Ti2Al3 (I4/mmm)

This crystal was derived from Cu2Al3 (I4/mmm; itself made from Al by substitution) by replacing Cu by Ti.

How was it computed?
Structure relaxed by r2SCAN in the program VASP. Also run on that structure: HLE17 (VASP) and LDA (VASP). Relaxed separately: the machine-learned potential PET-OMat-S.

Computing times, on virtual CPUs of a shared Intel Xeon server
Method | k-points | One run
r2SCAN (VASP) | 13×13×13 | not given
LDA (VASP) | 13×13×13 | not given
LAK (VASP) | 13×13×13 | not given
HLE17 (VASP) | 13×13×13 | not given
PET-OMat-S | n/a | under 1 s on 1 CPU
PBEsol+DMFT (w2dynamics) | 12×12×12 | 7.7 min on 8 CPUs
One run is the wall time to compute the 5-atom cell from scratch, at fixed geometry with those k-points, plus any analysis of its bands, orbitals and charges, which differs between methods. DMFT's k-points and times are for primitive cells, which can have fewer atoms, and one run covers its bands and all the iterations of its loop.

HLE17 is the meta-GGA TPSS with its exchange raised by a quarter and its correlation halved, for band gaps. The density of states is a broadened average over interpolated bands, and can be 20% or more from the value at the Fermi level itself.

Where are the atoms?
data_Ti2Al3
_symmetry_space_group_name_H-M 'I4/mmm'
_symmetry_Int_Tables_number 139
_cell_length_a 2.872
_cell_length_b 2.872
_cell_length_c 19.43
_cell_angle_alpha 90
_cell_angle_beta 90
_cell_angle_gamma 90
loop_
_atom_site_label
_atom_site_fract_x
_atom_site_fract_y
_atom_site_fract_z
Al1 0 0 0
Al2 0 0 0.1997
Ti1 0 0 0.3971

What does the calculation predict?
Property | Method and value
Formation energy (eV/atom) | r2SCAN gives −0.352, PET-OMat-S gives −0.330
Volume per atom (Å³) | r2SCAN gives 16.03, PET-OMat-S gives 16.21
Bulk modulus (GPa) | PET-OMat-S gives 108
Density of states at E_F (states/eV per atom) | r2SCAN gives 0.67, HLE17 gives 0.78, LDA gives 0.78
Shear modulus (GPa) | PET-OMat-S gives 56
Debye temperature from elasticity (K) | PET-OMat-S gives 514
Highest phonon at Γ (cm⁻¹) | PET-OMat-S gives 329

It has no band gap in r2SCAN, and the states at the Fermi level are mainly Ti d. The force field EAM disagrees on the shear modulus, giving 21 GPa. RPA@r2SCAN in the program VASP has no result, as it didn't converge within the allowed steps. Dynamical mean-field theory (PBEsol+DMFT in w2dynamics; U = 3.7 eV and J = 0.57 eV on Ti d) describes the paramagnet at 600 K. Such results depend on U and J. The paramagnet is a Fermi liquid. It has a mass enhancement of 1.2 and no large unscreened d moment.

What is known of its stability?
At 0 K, PBEsol in the program VASP finds no imaginary vibration at the zone centre.